Relaxed structures: Sc4Ir7Si6

One point defect at a time was put into Sc4Ir7Si6: Si vacancy; Sc vacancy; He interstitial. The perfect cell has 34 atoms. Its lattice was held, and the atoms relaxed.

A neutral Si vacancy in Sc4Ir7Si6 (Im-3m), 34-atom cell, relaxed in r2SCAN:
{"group": "P4mm", "cell": {"a": 8.023, "c": 8.023}, "sites": [["Ir", "1a", 0, 0, 0.9729], ["Ir", "1b", 0.5, 0.5, 0.5026], ["Ir", "2c", 0, 0.5, 0.251], ["Ir", "2c", 0, 0.5, 0.7471], ["Ir", "4e", 0, 0.2456, 0.5039], ["Ir", "4f", 0.2488, 0.5, 0.0026], ["Sc", "4d", 0.242, 0.242, 0.2557], ["Sc", "4d", 0.2551, 0.2551, 0.7498], ["Si", "1a", 0, 0, 0.6773], ["Si", "1b", 0.5, 0.5, 0.1859], ["Si", "1b", 0.5, 0.5, 0.8244], ["Si", "4e", 0, 0.3173, 0.9973], ["Si", "4f", 0.1826, 0.5, 0.497]]}

A neutral Si vacancy in Sc4Ir7Si6 (Im-3m), 34-atom cell, relaxed in PBEsol:
{"group": "P4mm", "cell": {"a": 7.981, "c": 7.981}, "sites": [["Ir", "1a", 0, 0, 0.9783], ["Ir", "1b", 0.5, 0.5, 0.5045], ["Ir", "2c", 0, 0.5, 0.2509], ["Ir", "2c", 0, 0.5, 0.7467], ["Ir", "4e", 0, 0.2453, 0.5043], ["Ir", "4f", 0.249, 0.5, 0.0032], ["Sc", "4d", 0.2381, 0.2381, 0.2535], ["Sc", "4d", 0.2555, 0.2555, 0.7494], ["Si", "1a", 0, 0, 0.6814], ["Si", "1b", 0.5, 0.5, 0.1898], ["Si", "1b", 0.5, 0.5, 0.8228], ["Si", "4e", 0, 0.3153, 0.9968], ["Si", "4f", 0.185, 0.5, 0.4958]]}

A neutral Sc vacancy in Sc4Ir7Si6 (Im-3m), 34-atom cell, relaxed in r2SCAN:
{"group": "R-3m", "cell": {"a": 11.347, "c": 13.897}, "sites": [["Ir", "6c", 0, 0, 0.2555], ["Ir", "18f", 0, 0.2488, 0], ["Ir", "18g", 0, 0.2508, 0.5], ["Sc", "3b", 0, 0, 0.5], ["Sc", "9d", 0, 0.5, 0.5], ["Sc", "9e", 0, 0.5, 0], ["Si", "18h", 0.1018, 0.2036, 0.1409], ["Si", "18h", 0.1065, 0.213, 0.6422]]}

A neutral Sc vacancy in Sc4Ir7Si6 (Im-3m), 34-atom cell, relaxed in PBEsol:
{"group": "R-3m", "cell": {"a": 11.287, "c": 13.824}, "sites": [["Ir", "6c", 0, 0, 0.2556], ["Ir", "18f", 0, 0.2485, 0], ["Ir", "18g", 0, 0.251, 0.5], ["Sc", "3b", 0, 0, 0.5], ["Sc", "9d", 0, 0.5, 0.5], ["Sc", "9e", 0, 0.5, 0], ["Si", "18h", 0.1009, 0.2017, 0.1416], ["Si", "18h", 0.1058, 0.2117, 0.6429]]}

A neutral He interstitial in Sc4Ir7Si6 (Im-3m), 34-atom cell, relaxed in r2SCAN:
{"group": "R3m", "cell": {"a": 11.347, "c": 13.897}, "sites": [["He", "3a", 0, 0, 0.3314], ["Ir", "3a", 0, 0, 0.5128], ["Ir", "3a", 0, 0, 0.9992], ["Ir", "18c", 0.0845, 0.4164, 0.4176], ["Ir", "18c", 0.0846, 0.418, 0.9172], ["Sc", "3a", 0, 0, 0.2039], ["Sc", "3a", 0, 0, 0.7479], ["Sc", "9b", 0.001, 0.5005, 0.7504], ["Sc", "9b", 0.0042, 0.5021, 0.2492], ["Si", "9b", 0.1056, 0.2111, 0.8941], ["Si", "9b", 0.1066, 0.2131, 0.3959], ["Si", "9b", 0.2138, 0.1069, 0.6079], ["Si", "9b", 0.2221, 0.4441, 0.7693]]}

A neutral He interstitial in Sc4Ir7Si6 (Im-3m), 34-atom cell, relaxed in PBEsol:
{"group": "R3m", "cell": {"a": 11.287, "c": 13.824}, "sites": [["He", "3a", 0, 0, 0.3317], ["Ir", "3a", 0, 0, 0.5123], ["Ir", "3a", 0, 0, 0.9995], ["Ir", "18c", 0.0844, 0.4161, 0.4178], ["Ir", "18c", 0.0851, 0.4182, 0.9173], ["Sc", "3a", 0, 0, 0.2045], ["Sc", "3a", 0, 0, 0.7475], ["Sc", "9b", 0.0012, 0.5006, 0.7506], ["Sc", "9b", 0.0045, 0.5023, 0.2493], ["Si", "9b", 0.1047, 0.2095, 0.8947], ["Si", "9b", 0.1053, 0.2106, 0.3969], ["Si", "9b", 0.213, 0.1065, 0.6072], ["Si", "9b", 0.2208, 0.1104, 0.1014]]}
